Hexagonal Sc3Co2Cd3 from first principles

This crystal was modelled from Sc3Co2Zn3 (P-62m) by replacing Zn by Cd.

How was it computed?
The geometry is from PBEsol (our DFT code, 420 eV cutoff) under symmetry constraints. Single-point runs followed with MS1 (VASP). Values from the hybrid HSEsol (our DFT code) and the machine-learned potential MACE-MPA-0 follow a separate relaxation.

Computing times, on virtual CPUs of a shared AMD EPYC server
Method | k-points | One run
PBEsol (our DFT code) | 6×6×11 | 1.8 min on 1 CPU
MS1 (VASP) | 6×6×11 | not given
r2SCAN (our DFT code) | 6×6×11 | 93 s on 1 CPU
HSEsol (our DFT code) | 5×5×9 | 90 s on 12 CPUs
MACE-MPA-0 | n/a | under 1 s on 1 CPU
PBEsol+DMFT (w2dynamics) | 12×6×6 | not given
One run is the wall time to compute the 8-atom cell from scratch, at fixed geometry with those k-points, plus any analysis of its bands, orbitals and charges, which differs between methods. DMFT's k-points and times are for primitive cells, which can have fewer atoms, and one run covers its bands and all the iterations of its loop.

HSEsol tends to make a metal's bands too wide and its moments too large, so a GGA is often nearer to measurement. HSEsol is HSE06's screened hybrid on PBEsol in place of PBE. MS1 is a meta-GGA “made simple”, with one fitted parameter. The density of states is a broadened average over interpolated bands, and can be 20% or more from the value at the Fermi level itself. The spins were started parallel, and another order may lie lower.

Where are the atoms?
{"space_group": "P-62m (No. 189)", "abc_angstrom": [7.125, 7.125, 3.229], "angles": [90, 90, 120], "sites": [["Sc", "3f", 0, 0.5742, 0], ["Co", "2d", 0.3333, 0.6667, 0.5], ["Cd", "3g", 0, 0.2331, 0.5]]}

What does the calculation predict?
Formation energy (eV/atom): PBEsol gives −0.273, MACE-MPA-0 gives −0.267
Spin moment per atom (μB): PBEsol gives 0.04, HSEsol gives 0.25, MS1 gives 0.16
Volume per atom (Å³): PBEsol gives 17.74, MACE-MPA-0 gives 18.69
Bulk modulus (GPa): PBEsol gives 94, MACE-MPA-0 gives 79
Density of states at E_F (states/eV per atom): PBEsol gives 0.82, HSEsol gives 0.57, MS1 gives 0.77
Shear modulus (GPa): PBEsol gives 38, MACE-MPA-0 gives 35
Debye temperature from elasticity (K): PBEsol gives 301, MACE-MPA-0 gives 290

It has no band gap in PBEsol, and the states at the Fermi level are mainly Sc d and Co d. It has none in HSEsol either. Dynamical mean-field theory (PBEsol+DMFT in w2dynamics; U = 7.3 eV and J = 0.88 eV on Co d) describes the paramagnet at 600 K. Such results depend on U and J. The paramagnet is a Fermi liquid. It has a mass enhancement of 1.3 and no large unscreened d moment.

What is known of its stability?
At 0 K, PBEsol finds no imaginary vibration at the zone centre, though r2SCAN in our DFT code finds it unstable, with imaginary vibration at the zone centre (down to 420i cm⁻¹).